Relaxed structures: Cr2B

Films of Cr2B with (100) faces were cut to different thicknesses. Each has the bulk's composition, and bare surfaces. The in-plane lattice was held at the bulk's, and all atoms relaxed.

The (100) surface of Cr2B (I4/mcm), 5.1 Å film, spin-polarized, relaxed in r2SCAN (doubtful):
12
Lattice="5.1085 0 0 0 4.2447 0 0 0 17.2236" pbc="T T F"
Cr 4.071 0 6.366
Cr 1.037 2.122 6.366
B 2.554 1.061 7.603
B 2.554 3.184 7.603
Cr 0.829 0 7.968
Cr 4.279 2.122 7.968
Cr 3.384 0 9.255
Cr 1.725 2.122 9.255
B 0 1.061 9.621
B 0 3.184 9.621
Cr 1.517 0 10.857
Cr 3.592 2.122 10.857

The (100) surface of Cr2B (I4/mcm), 5.1 Å film, spin-polarized, relaxed in PBEsol:
12
Lattice="5.085 0 0 0 4.2348 0 0 0 17.2236" pbc="T T F"
Cr 4.208 0 6.612
Cr 0.877 2.117 6.612
B 2.542 1.059 7.51
B 2.542 3.176 7.51
Cr 0.763 0 7.993
Cr 4.322 2.117 7.993
Cr 3.305 0 9.231
Cr 1.78 2.117 9.231
B 0 1.059 9.713
B 0 3.176 9.713
Cr 1.666 0 10.611
Cr 3.419 2.117 10.611

The (100) surface of Cr2B (I4/mcm), 7.6 Å film, spin-polarized, relaxed in r2SCAN (doubtful):
18
Lattice="5.1085 0 0 0 4.2447 0 0 0 19.7661" pbc="T T F"
Cr 4.153 0 6.39
Cr 0.955 2.122 6.39
B 2.554 1.061 7.473
B 2.554 3.184 7.473
Cr 0.852 0 8.07
Cr 4.257 2.122 8.07
Cr 3.391 0 9.084
Cr 1.718 2.122 9.084
B 0 1.061 9.883
B 0 3.184 9.883
Cr 1.718 0 10.682
Cr 3.391 2.122 10.682
Cr 4.257 0 11.696
Cr 0.852 2.122 11.696
B 2.554 1.061 12.293
B 2.554 3.184 12.293
Cr 0.955 0 13.376
Cr 4.153 2.122 13.376

The (100) surface of Cr2B (I4/mcm), 7.6 Å film, spin-polarized, relaxed in PBEsol:
18
Lattice="5.085 0 0 0 4.2348 0 0 0 19.7661" pbc="T T F"
Cr 4.263 0 6.618
Cr 0.822 2.117 6.618
B 2.542 1.059 7.416
B 2.542 3.176 7.416
Cr 0.786 0 8.098
Cr 4.299 2.117 8.098
Cr 3.356 0 9.069
Cr 1.729 2.117 9.069
B 0 1.059 9.883
B 0 3.176 9.883
Cr 1.729 0 10.697
Cr 3.356 2.117 10.697
Cr 4.299 0 11.668
Cr 0.786 2.117 11.668
B 2.542 1.059 12.35
B 2.542 3.176 12.35
Cr 0.822 0 13.148
Cr 4.263 2.117 13.148

The (100) surface of Cr2B (I4/mcm), 10.2 Å film, spin-polarized, relaxed in r2SCAN (doubtful):
24
Lattice="5.1085 0 0 0 4.2447 0 0 0 22.3086" pbc="T T F"
Cr 4.153 0 6.393
Cr 0.955 2.122 6.393
B 2.554 1.061 7.47
B 2.554 3.184 7.47
Cr 0.855 0 8.061
Cr 4.253 2.122 8.061
Cr 3.387 0 9.078
Cr 1.722 2.122 9.078
B 0 1.061 9.818
B 0 3.184 9.818
Cr 1.696 0 10.75
Cr 3.413 2.122 10.75
Cr 4.25 0 11.559
Cr 0.858 2.122 11.559
B 2.554 1.061 12.49
B 2.554 3.184 12.49
Cr 0.833 0 13.231
Cr 4.276 2.122 13.231
Cr 3.409 0 14.248
Cr 1.699 2.122 14.248
B 0 1.061 14.839
B 0 3.184 14.839
Cr 1.599 0 15.915
Cr 3.51 2.122 15.915

The (100) surface of Cr2B (I4/mcm), 10.2 Å film, spin-polarized, relaxed in PBEsol:
24
Lattice="5.085 0 0 0 4.2348 0 0 0 22.3086" pbc="T T F"
Cr 4.274 0 6.613
Cr 0.811 2.117 6.613
B 2.542 1.059 7.413
B 2.542 3.176 7.413
Cr 0.792 0 8.101
Cr 4.293 2.117 8.101
Cr 3.357 0 9.064
Cr 1.728 2.117 9.064
B 0 1.059 9.855
B 0 3.176 9.855
Cr 1.695 0 10.737
Cr 3.39 2.117 10.737
Cr 4.237 0 11.572
Cr 0.848 2.117 11.572
B 2.542 1.059 12.454
B 2.542 3.176 12.454
Cr 0.815 0 13.244
Cr 4.27 2.117 13.244
Cr 3.334 0 14.208
Cr 1.751 2.117 14.208
B 0 1.059 14.896
B 0 3.176 14.896
Cr 1.732 0 15.696
Cr 3.353 2.117 15.696
